Crystal record: In7As5Sb2 (R3m)

The starting structure is that of InAs (F-43m), with 2/7 of the As replaced by Sb in one ordered arrangement.

VASP relaxed the cell in r2SCAN, with PBE PAW potentials (As, In_d, Sb), a 450 eV cutoff, Gaussian smearing of 0.02 eV. A copy was also relaxed with PBEsol (VASP) and the machine-learned potential PET-OMAD-S+D3(BJ).

Computing times, on virtual CPUs of a shared Intel Xeon server
Method | k-points | One run
r2SCAN (VASP) | 6×6×6 | 3.2 min on 8 CPUs
PBEsol (VASP) | 6×6×6 | 2.5 min on 6 CPUs
HSE06 (VASP) | 3×3×3 | 18 min on 16 CPUs
PET-OMAD-S+D3(BJ) | n/a | under 1 s on 1 CPU
One run is the wall time to compute the 14-atom cell from scratch, at fixed geometry with those k-points, plus any analysis of its bands, orbitals and charges, which differs between methods.

Formation energy (eV/atom): r2SCAN gives −0.326, PBEsol gives −0.139, PET-OMAD-S+D3(BJ) gives −0.070
Volume per atom (Å³): r2SCAN gives 30.39, PBEsol gives 30.04, PET-OMAD-S+D3(BJ) gives 29.01
Bulk modulus (GPa): PET-OMAD-S+D3(BJ) gives 55

It has no band gap in r2SCAN.

At 0 K, PET-OMAD-S+D3(BJ) finds no imaginary vibration in a supercell of 56 atoms.

The crystal is trigonal (R3m). Its primitive cell in extended XYZ format, in Å:
14
Lattice="-4.4125 0 0 2.2063 -3.8214 0 2.2063 1.2738 25.2355" pbc="T T T"
As 0 -2.548 25.111
As 0 0 21.626
As 2.206 -1.274 18.141
As 0 -2.548 14.655
As 0 -2.548 3.36
In 0 0 24.275
In 2.206 -1.274 20.793
In 0 -2.548 17.31
In 0 0 13.821
In -2.206 -1.274 9.898
In 0 -2.548 5.996
In 0 0 2.524
Sb 0 0 10.982
Sb -2.206 -1.274 7.083